Relaxed structures: Mn6CoPt

One point defect at a time was put into Mn6CoPt: Mn vacancy (next to 2 Co, 8 Mn and 2 Pt); Pt-on-Co antisite. The perfect cell has 32 atoms. Its lattice was held, and the atoms relaxed.

A neutral Mn vacancy (next to 2 Co, 8 Mn and 2 Pt) in Mn6CoPt (P4/mmm), 32-atom cell, spin-polarized, relaxed in PBEsol (doubtful):
{"group": "Imm2", "cell": {"a": 7.156, "b": 7.156, "c": 14.179}, "sites": [["Co", "4d", 0, 0.253, 0.2497], ["Co", "4d", 0, 0.254, 0.7495], ["Mn", "2a", 0, 0, 0.1338], ["Mn", "2a", 0, 0, 0.6318], ["Mn", "2a", 0, 0, 0.867], ["Mn", "2b", 0, 0.5, 0.1319], ["Mn", "2b", 0, 0.5, 0.3688], ["Mn", "2b", 0, 0.5, 0.6294], ["Mn", "2b", 0, 0.5, 0.8687], ["Mn", "4c", 0.2385, 0, 0.2538], ["Mn", "4c", 0.2466, 0, 0.749], ["Mn", "4c", 0.248, 0.5, 0.5022], ["Mn", "4c", 0.2493, 0.5, 0.9993], ["Mn", "8e", 0.247, 0.2459, 0.3666], ["Mn", "8e", 0.2495, 0.244, 0.1326], ["Pt", "4d", 0, 0.2454, 0.4985], ["Pt", "4d", 0, 0.2476, 0.9996]]}

A neutral Pt-on-Co antisite in Mn6CoPt (P4/mmm), 32-atom cell, spin-polarized, relaxed in PBEsol (doubtful):
{"group": "I4/mmm", "cell": {"a": 7.156, "c": 14.179}, "sites": [["Co", "2b", 0, 0, 0.5], ["Co", "4c", 0, 0.5, 0], ["Mn", "8f", 0.25, 0.25, 0.25], ["Mn", "8h", 0.245, 0.245, 0.5], ["Mn", "16n", 0, 0.2489, 0.3815], ["Mn", "16n", 0, 0.2562, 0.1214], ["Pt", "2a", 0, 0, 0], ["Pt", "4d", 0, 0.5, 0.25], ["Pt", "4e", 0, 0, 0.25]]}
